Computed properties of PdGeS4 (P2/m)

PdGeS4 was built from PdSnS4 (P2/m) by replacing Sn by Ge.

VASP relaxed the cell in rev-vdW-DF2, with PBE PAW potentials (S, Ge_d, Pd), a 500 eV cutoff, Gaussian smearing of 0.1 eV. That geometry also served for the hybrid HSE06+D3(BJ) (VASP) and r2SCAN+D3(BJ) (GPAW).

Computing times, on virtual CPUs of a shared AMD EPYC server
Method | k-points | One run
rev-vdW-DF2 (VASP) | 6×11×8 | not given
r2SCAN+D3(BJ) (GPAW) | 6×11×8 | 8.5 min on 8 CPUs
HSE06+D3(BJ) (VASP) | 6×10×6 | not given
One run is the wall time to compute the 6-atom cell from scratch, at fixed geometry with those k-points, plus any analysis of its bands, orbitals and charges, which differs between methods. HSE06+D3(BJ) (VASP) takes its exact exchange from every second k-point along each axis.

The formation energy's elemental references include the S8 molecule.

The crystal is monoclinic (P2/m). Its primitive cell in extended XYZ format, in Å:
6
Lattice="5.9568 0 0.9034 0 3.4949 0 -0.9375 0 5.2779" pbc="T T T"
S 1.756 0 1.641
S 3.264 0 4.541
S 0.243 1.747 4.153
S 4.776 1.747 2.029
Pd 0 0 0
Ge 2.978 1.747 0.452

Property | Method and value
Band gap (eV) | rev-vdW-DF2 gives 0.05, HSE06+D3(BJ) gives 0.58, r2SCAN+D3(BJ) gives 0.20
Formation energy (eV/atom) | rev-vdW-DF2 gives −0.378
Volume per atom (Å³) | rev-vdW-DF2 gives 18.81

Local-orbital LDA in the program SIESTA disagrees on the volume per atom, giving 17.08 Å³.